Crystal record: HfGeSi4N8 (P1)

HfGeSi4N8 was built from GeSi2N4 (Cc; itself made from Si3N4 by substitution) by replacing 50% of the Ge by Hf in an ordered pattern.

How was it computed?
VASP relaxed the cell in PBEsol, with PBE PAW potentials (N, Si, Ge_d, Hf_pv), a 520 eV cutoff, Gaussian smearing of 0.02 eV. That geometry also served for the hybrid HSE06@PBE (GPAW). A copy was also relaxed with the machine-learned potential PET-MAD-S 1.6.

Computing times, on virtual CPUs of a shared server
Method | k-points | One run
PBEsol (VASP) | 5×5×5 | not given
GLLB-SC (GPAW) | 5×5×5 | 7.6 min on 2 CPUs
HSE06@PBE (GPAW) | 3×3×3 | 3.7 min on 4 CPUs
PET-MAD-S 1.6 | n/a | under 1 s on 1 CPU
One run is the wall time to compute the 14-atom cell from scratch, at fixed geometry with those k-points, plus any analysis of its bands, orbitals and charges, which differs between methods.

Where are the atoms?
The crystal is triclinic (P1). Its primitive cell in POSCAR format:
HfGeSi4N8
1.0
2.0532 -5.4068 -0.1495
-5.7909 0.0804 0.1237
1.9653 2.5634 -4.7621
N Si Hf Ge
8 4 1 1
Direct
0.5528 0.5142 0.0431
0.4872 0.0118 0.0518
0.987 0.5 0.9295
0.4985 0.4386 0.503
0.9927 0.4899 0.418
0.5141 0.9403 0.5181
0.0176 0.0756 0.5234
0.9546 0.9998 0.9761
0.6404 0.3726 0.2666
0.8644 0.132 0.7391
0.1164 0.254 0.3548
0.7473 0.6189 0.8658
0.2435 0.9164 0.67
0.3836 0.7357 0.1408

What is known of its stability?
At 0 K, PET-MAD-S 1.6 finds no imaginary vibration at the zone centre. Its PBEsol energy of mixing from GeSi2N4 and HfSi2N4 in the Cc structure is +70 meV/atom.

What does the calculation predict?
Band gap (eV): PBEsol gives 2.41, HSE06@PBE gives 3.85
Formation energy (eV/atom): PBEsol gives −0.986, PET-MAD-S 1.6 gives −1.021
Volume per atom (Å³): PBEsol gives 10.61, PET-MAD-S 1.6 gives 10.70
Bulk modulus (GPa): PET-MAD-S 1.6 gives 209

In PBEsol the gap is indirect; the valence edge is mainly N p.